Crystal record: Hf2SnTe6 (C2/m)

This crystal was built from Hf2VTe6 (C2/m) by replacing V by Sn.

Method
We optimised the atoms and lattice with plane-wave r2SCAN+D3(BJ) in our DFT code, keeping the symmetry. For comparison we relaxed it with the hybrid HSE06+D3(BJ) (our DFT code), rVV10 (our DFT code) and BEEF-vdW (VASP).

Computing times, on virtual CPUs of a shared AMD EPYC server
Method | k-points | One run
r2SCAN+D3(BJ) (our DFT code) | 8×4×8 | 2.2 min on 2 CPUs
rVV10 (our DFT code) | 8×4×8 | 88 s on 2 CPUs
BEEF-vdW (VASP) | 8×4×8 | not given
HSE06+D3(BJ) (our DFT code) | 8×4×8 | 66 s on 16 CPUs
One run is the wall time to compute the 9-atom cell from scratch, at fixed geometry with those k-points, plus any analysis of its bands, orbitals and charges, which differs between methods.

HSE06+D3(BJ) (our DFT code): In tests on layered crystals, this functional made a layer's own lattice about 1% too small, and put the layers about 3% too close. HSE06+D3(BJ) tends to make a metal's bands too wide and its moments too large, so a GGA is often nearer to measurement. BEEF-vdW is a GGA with nonlocal correlation for dispersion forces, fitted with surface chemistry in mind. The density of states is a broadened average over interpolated bands, and can be 20% or more from the value at the Fermi level itself.

Structure
The crystal is monoclinic (C2/m). Its primitive cell in extended XYZ format, in Å:
9
Lattice="0 3.9621 0 -2.7073 0 7.825 9.1451 -1.981 0.67" pbc="T T T"
Sn 0 0 0
Te 2.867 0 0.919
Te 3.571 1.981 7.576
Te 1.445 0 4.852
Te 4.993 1.981 3.643
Te -0.582 1.981 2.085
Te 7.02 0 6.41
Hf 4.222 0 5.611
Hf 2.216 1.981 2.885

Properties
Property | r2SCAN+D3(BJ) | HSE06+D3(BJ) | rVV10 | BEEF-vdW
Formation energy (eV/atom) | −0.675 | −0.661 | −0.511 | −0.544
Volume per atom (Å³) | 32.30 | 29.67 | 33.00 | 34.71
Bulk modulus (GPa) | 25 | n/a | 29 | n/a
Density of states at E_F (states/eV per atom) | 0.32 | 0.26 | 0.47 | 0.38
Shear modulus (GPa) | 13 | n/a | 10 | n/a
Highest phonon at Γ (cm⁻¹) | n/a | n/a | 159 | n/a

It has no band gap in r2SCAN+D3(BJ), and the states at the Fermi level are mainly Te p. It has none in HSE06+D3(BJ) either.

Stability
At 0 K, rVV10 finds no imaginary vibration at the zone centre.